Relaxed structures: PtGe2

Films of PtGe2 with (010) faces were cut to different thicknesses. Each has the bulk's composition, and bare surfaces. The in-plane lattice was held at the bulk's, and all atoms relaxed.

PtGe2 (Pnnm), relaxed in PBE (GPAW):
{"group": "Pnnm", "cell": {"a": 5.828, "b": 6.267, "c": 2.992}, "sites": [["Ge", "4g", 0.1692, 0.6277, 0], ["Pt", "2a", 0, 0, 0]]}

The (010) surface of PtGe2 (Pnnm), 6.3 Å film, relaxed in PBE (GPAW):
6
Lattice="2.9913 0 0 0 5.8297 0 0 0 17.7448" pbc="T T F"
Ge 1.496 1.863 6.54
Pt 0 0.047 7.46
Ge 1.496 3.92 7.984
Ge 0 1.005 9.761
Pt 1.496 2.962 10.285
Ge 0 4.778 11.205

The (010) surface of PtGe2 (Pnnm), 9.4 Å film, relaxed in PBE (GPAW):
9
Lattice="2.9913 0 0 0 5.8297 0 0 0 20.8826" pbc="T T F"
Ge 1.496 1.812 6.545
Pt 0 5.804 7.413
Ge 1.496 3.844 8.049
Ge 0 1.021 9.654
Pt 1.496 2.915 10.441
Ge 0 4.809 11.228
Ge 1.496 1.985 12.833
Pt 0 0.025 13.469
Ge 1.496 4.018 14.338

The (010) surface of PtGe2 (Pnnm), 12.6 Å film, relaxed in PBE (GPAW):
12
Lattice="2.9913 0 0 0 5.8297 0 0 0 24.0204" pbc="T T F"
Ge 1.496 1.857 6.602
Pt 0 0.009 7.416
Ge 1.496 3.899 8.093
Ge 0 1.021 9.674
Pt 1.496 2.937 10.448
Ge 0 4.852 11.238
Ge 1.496 1.937 12.783
Pt 0 0.022 13.572
Ge 1.496 3.936 14.347
Ge 0 0.984 15.927
Pt 1.496 2.923 16.604
Ge 0 4.772 17.418

The (010) surface of PtGe2 (Pnnm), 15.7 Å film, relaxed in PBE (GPAW):
15
Lattice="2.9913 0 0 0 5.8297 0 0 0 27.1583" pbc="T T F"
Ge 1.496 1.823 6.596
Pt 0 5.81 7.429
Ge 1.496 3.865 8.091
Ge 0 0.964 9.697
Pt 1.496 2.888 10.441
Ge 0 4.793 11.273
Ge 1.496 1.929 12.789
Pt 0 0 13.579
Ge 1.496 3.9 14.369
Ge 0 1.036 15.885
Pt 1.496 2.941 16.717
Ge 0 4.866 17.462
Ge 1.496 1.964 19.067
Pt 0 0.02 19.73
Ge 1.496 4.007 20.562
